Relaxed structures: CaPbCu4O6

In CaPbCu4O6, every Pb atom was replaced by Mg or Co. Each began in the structure of CaPbCu4O6, and the atoms and the lattice relaxed within its symmetry.

CaPbCu4O6 (Pmm2), relaxed in PBEsol (VASP):
{"group": "Pmm2", "cell": {"a": 4.009, "b": 10.471, "c": 3.712}, "sites": [["Ca", "1a", 0, 0, 0.1011], ["Cu", "2g", 0, 0.3289, 0.3975], ["Cu", "2h", 0.5, 0.1546, 0.604], ["O", "1b", 0, 0.5, 0.2408], ["O", "1c", 0.5, 0, 0.8454], ["O", "2g", 0, 0.158, 0.5635], ["O", "2h", 0.5, 0.3173, 0.3988], ["Pb", "1d", 0.5, 0.5, 0.885]]}
